Cs3TlSn2Cl12 (P-4m2)

Cs3TlSn2Cl12 was modelled from Tl2SnCl6 (Fm-3m) by replacing 75% of the Tl by Cs in an ordered pattern.

How was it computed?
Our DFT code relaxed the cell in r2SCAN, with our DFT code's soft PAW datasets, plane waves to 500 eV, Gaussian smearing of 0.02 eV. That geometry also served for the hybrid HSEsol (our DFT code). A copy was also relaxed with PBEsol (our DFT code).

Computing times, on virtual CPUs of a shared Intel Xeon (Granite Rapids) server
Method | k-points | One run
r2SCAN (our DFT code) | 3×3×2 | 3.2 min on 1 CPU
r2SCAN (GPAW) | 3×3×2 | not given
PBEsol (our DFT code) | 3×3×2 | 2.1 min on 1 CPU
r2SCAN+rVV10 (our DFT code) | 3×3×2 | 46 s on 2 CPUs
HSEsol (our DFT code) | 2×2×1 | 4.3 min on 1 CPU
One run is the wall time to compute the 18-atom cell from scratch, at fixed geometry with those k-points, plus any analysis of its bands, orbitals and charges, which differs between methods.

Spin-orbit coupling is left out of the properties listed below, though the crystal holds Tl.

Where are the atoms?
data_Cs3TlSn2Cl12
_symmetry_space_group_name_H-M 'P-4m2'
_symmetry_Int_Tables_number 115
_cell_length_a 7.333
_cell_length_b 7.333
_cell_length_c 10.349
_cell_angle_alpha 90
_cell_angle_beta 90
_cell_angle_gamma 90
loop_
_atom_site_label
_atom_site_fract_x
_atom_site_fract_y
_atom_site_fract_z
Cl1 0 0.5 0.4921
Cl2 0 0.5 0.0183
Cl3 0.2347 0.2616 0.2558
Sn1 0 0.5 0.2559
Cs1 0.5 0.5 0.5
Cs2 0 0 0
Cs3 0.5 0.5 0
Tl1 0 0 0.5

What does the calculation predict?
Property | r2SCAN | HSEsol | PBEsol
Band gap (eV) | 3.13 | 3.89 | 2.52
Formation energy (eV/atom) | −1.662 | n/a | −1.471
Volume per atom (Å³) | 30.92 | n/a | 29.78
Harmonic-mean electron mass (m_e) | 0.582 | n/a | 0.522
Long-wavelength refractive index | n/a | n/a | 1.79

In r2SCAN the gap is direct in this ordered cell; the valence edge is mainly Cl p; the conduction edge is mainly Cl p and Sn s. The machine-learned potential PET-OMat-S disagrees on the volume per atom, giving 33.42 Å³.

What is known of its stability?
At 0 K, PBEsol finds a vibration that is very soft or unstable. Its r2SCAN energy of mixing from Tl2SnCl6 and Cs2SnCl6 in the Fm-3m structure is +3 meV/atom.